Relaxed structures: Ru5Ni

A uniaxial stress strained Ru5Ni along [1-100]. Positive strain is tensile. The atoms and the rest of the lattice relaxed, so that the only stress is the imposed one.

Ru5Ni (P-6m2), relaxed in AM05 (VASP):
{"group": "P-6m2", "cell": {"a": 2.664, "c": 12.472}, "sites": [["Ni", "1e", "2/3", "1/3", 0], ["Ru", "1d", "1/3", "2/3", 0.5], ["Ru", "2h", "1/3", "2/3", 0.163], ["Ru", "2i", "2/3", "1/3", 0.3289]]}

Ru5Ni (P-6m2), relaxed in mBEEF (VASP):
{"group": "P-6m2", "cell": {"a": 2.67, "c": 12.476}, "sites": [["Ni", "1e", "2/3", "1/3", 0], ["Ru", "1d", "1/3", "2/3", 0.5], ["Ru", "2h", "1/3", "2/3", 0.1627], ["Ru", "2i", "2/3", "1/3", 0.3287]]}

Ru5Ni (P-6m2), relaxed in HSE06 (our DFT code):
{"group": "P-6m2", "cell": {"a": 2.673, "c": 12.454}, "sites": [["Ni", "1e", "2/3", "1/3", 0], ["Ru", "1d", "1/3", "2/3", 0.5], ["Ru", "2h", "1/3", "2/3", 0.1632], ["Ru", "2i", "2/3", "1/3", 0.3284]]}

Ru5Ni (P-6m2), +1.2% uniaxial strain along [1-100], relaxed in r2SCAN (our DFT code):
{"group": "Amm2", "cell": {"a": 12.516, "b": 2.68, "c": 4.713}, "sites": [["Ni", "2a", 0, 0, 0.3342], ["Ru", "2b", 0.5, 0, 0.6663], ["Ru", "4c", 0.1621, 0, 0.6657], ["Ru", "4c", 0.3285, 0, 0.3341]]}

Ru5Ni (P-6m2), +1.2% uniaxial strain along [1-100], relaxed in PBEsol (our DFT code):
{"group": "Amm2", "cell": {"a": 12.484, "b": 2.667, "c": 4.69}, "sites": [["Ni", "2a", 0, 0, 0.3342], ["Ru", "2b", 0.5, 0, 0.6663], ["Ru", "4c", 0.1623, 0, 0.6656], ["Ru", "4c", 0.3287, 0, 0.3341]]}

Ru5Ni (P-6m2), +1.2% uniaxial strain along [1-100], relaxed in r2SCAN+rVV10 (our DFT code):
{"group": "Amm2", "cell": {"a": 12.484, "b": 2.672, "c": 4.699}, "sites": [["Ni", "2a", 0, 0, 0.3343], ["Ru", "2b", 0.5, 0, 0.6662], ["Ru", "4c", 0.1618, 0, 0.6656], ["Ru", "4c", 0.3285, 0, 0.3341]]}

Ru5Ni (P-6m2), +1.2% uniaxial strain along [1-100], relaxed in HSE06 (our DFT code):
{"group": "Amm2", "cell": {"a": 12.425, "b": 2.664, "c": 4.686}, "sites": [["Ni", "2a", 0, 0, 0.3341], ["Ru", "2b", 0.5, 0, 0.6664], ["Ru", "4c", 0.1631, 0, 0.6655], ["Ru", "4c", 0.3283, 0, 0.3343]]}

Ru5Ni (P-6m2), +2.4% uniaxial strain along [1-100], relaxed in r2SCAN (our DFT code):
{"group": "Amm2", "cell": {"a": 12.483, "b": 2.672, "c": 4.769}, "sites": [["Ni", "2a", 0, 0, 0.3351], ["Ru", "2b", 0.5, 0, 0.6659], ["Ru", "4c", 0.1619, 0, 0.6647], ["Ru", "4c", 0.3284, 0, 0.3347]]}

Ru5Ni (P-6m2), +2.4% uniaxial strain along [1-100], relaxed in PBEsol (our DFT code):
{"group": "Amm2", "cell": {"a": 12.45, "b": 2.659, "c": 4.746}, "sites": [["Ni", "2a", 0, 0, 0.3351], ["Ru", "2b", 0.5, 0, 0.6659], ["Ru", "4c", 0.1621, 0, 0.6647], ["Ru", "4c", 0.3287, 0, 0.3348]]}

Ru5Ni (P-6m2), +2.4% uniaxial strain along [1-100], relaxed in r2SCAN+rVV10 (our DFT code):
{"group": "Amm2", "cell": {"a": 12.451, "b": 2.664, "c": 4.755}, "sites": [["Ni", "2a", 0, 0, 0.3352], ["Ru", "2b", 0.5, 0, 0.6659], ["Ru", "4c", 0.1617, 0, 0.6647], ["Ru", "4c", 0.3284, 0, 0.3348]]}

Ru5Ni (P-6m2), +2.4% uniaxial strain along [1-100], relaxed in HSE06 (our DFT code):
{"group": "Amm2", "cell": {"a": 12.392, "b": 2.656, "c": 4.741}, "sites": [["Ni", "2a", 0, 0, 0.3351], ["Ru", "2b", 0.5, 0, 0.666], ["Ru", "4c", 0.163, 0, 0.6646], ["Ru", "4c", 0.3283, 0, 0.3349]]}

Ru5Ni (P-6m2), +3.6% uniaxial strain along [1-100], relaxed in r2SCAN (our DFT code):
{"group": "Amm2", "cell": {"a": 12.448, "b": 2.664, "c": 4.824}, "sites": [["Ni", "2a", 0, 0, 0.3359], ["Ru", "2b", 0.5, 0, 0.6656], ["Ru", "4c", 0.1618, 0, 0.664], ["Ru", "4c", 0.3284, 0, 0.3352]]}

Ru5Ni (P-6m2), +3.6% uniaxial strain along [1-100], relaxed in PBEsol (our DFT code):
{"group": "Amm2", "cell": {"a": 12.415, "b": 2.652, "c": 4.801}, "sites": [["Ni", "2a", 0, 0, 0.3358], ["Ru", "2b", 0.5, 0, 0.6656], ["Ru", "4c", 0.162, 0, 0.664], ["Ru", "4c", 0.3286, 0, 0.3353]]}

Ru5Ni (P-6m2), +3.6% uniaxial strain along [1-100], relaxed in AM05 (VASP):
{"group": "Amm2", "cell": {"a": 12.372, "b": 2.64, "c": 4.78}, "sites": [["Ni", "2a", 0, 0, 0.336], ["Ru", "2b", 0.5, 0, 0.6657], ["Ru", "4c", 0.1626, 0, 0.6639], ["Ru", "4c", 0.3287, 0, 0.3353]]}

Ru5Ni (P-6m2), +3.6% uniaxial strain along [1-100], relaxed in r2SCAN+rVV10 (our DFT code):
{"group": "Amm2", "cell": {"a": 12.416, "b": 2.657, "c": 4.811}, "sites": [["Ni", "2a", 0, 0, 0.336], ["Ru", "2b", 0.5, 0, 0.6656], ["Ru", "4c", 0.1616, 0, 0.6639], ["Ru", "4c", 0.3283, 0, 0.3353]]}

Ru5Ni (P-6m2), +3.6% uniaxial strain along [1-100], relaxed in mBEEF (VASP):
{"group": "Amm2", "cell": {"a": 12.372, "b": 2.648, "c": 4.792}, "sites": [["Ni", "2a", 0, 0, 0.3337], ["Ru", "2b", 0.5, 0, 0.6668], ["Ru", "4c", 0.1624, 0, 0.664], ["Ru", "4c", 0.3286, 0, 0.3357]]}

Ru5Ni (P-6m2), +3.6% uniaxial strain along [1-100], relaxed in HSE06 (our DFT code):
{"group": "Amm2", "cell": {"a": 12.359, "b": 2.65, "c": 4.797}, "sites": [["Ni", "2a", 0, 0, 0.3365], ["Ru", "2b", 0.5, 0, 0.6656], ["Ru", "4c", 0.1629, 0, 0.6638], ["Ru", "4c", 0.3283, 0, 0.3352]]}

Ru5Ni (P-6m2), +3.6% uniaxial strain along [1-100], other dimensions held, relaxed in r2SCAN (our DFT code):
{"group": "Amm2", "cell": {"a": 12.549, "b": 2.689, "c": 4.824}, "sites": [["Ni", "2a", 0, 0, 0.3352], ["Ru", "2b", 0.5, 0, 0.666], ["Ru", "4c", 0.1624, 0, 0.6646], ["Ru", "4c", 0.3285, 0, 0.3348]]}

Ru5Ni (P-6m2), +3.6% uniaxial strain along [1-100], other dimensions held, relaxed in PBEsol (our DFT code):
{"group": "Amm2", "cell": {"a": 12.516, "b": 2.676, "c": 4.801}, "sites": [["Ni", "2a", 0, 0, 0.3352], ["Ru", "2b", 0.5, 0, 0.666], ["Ru", "4c", 0.1626, 0, 0.6646], ["Ru", "4c", 0.3288, 0, 0.3349]]}

Ru5Ni (P-6m2), +3.6% uniaxial strain along [1-100], other dimensions held, relaxed in r2SCAN+rVV10 (our DFT code):
{"group": "Amm2", "cell": {"a": 12.517, "b": 2.681, "c": 4.811}, "sites": [["Ni", "2a", 0, 0, 0.3353], ["Ru", "2b", 0.5, 0, 0.6659], ["Ru", "4c", 0.1622, 0, 0.6645], ["Ru", "4c", 0.3285, 0, 0.3349]]}

Ru5Ni (P-6m2), +3.6% uniaxial strain along [1-100], other dimensions held, relaxed in HSE06 (our DFT code):
{"group": "Amm2", "cell": {"a": 12.454, "b": 2.673, "c": 4.797}, "sites": [["Ni", "2a", 0, 0, 0.3354], ["Ru", "2b", 0.5, 0, 0.666], ["Ru", "4c", 0.1636, 0, 0.6644], ["Ru", "4c", 0.3284, 0, 0.3349]]}
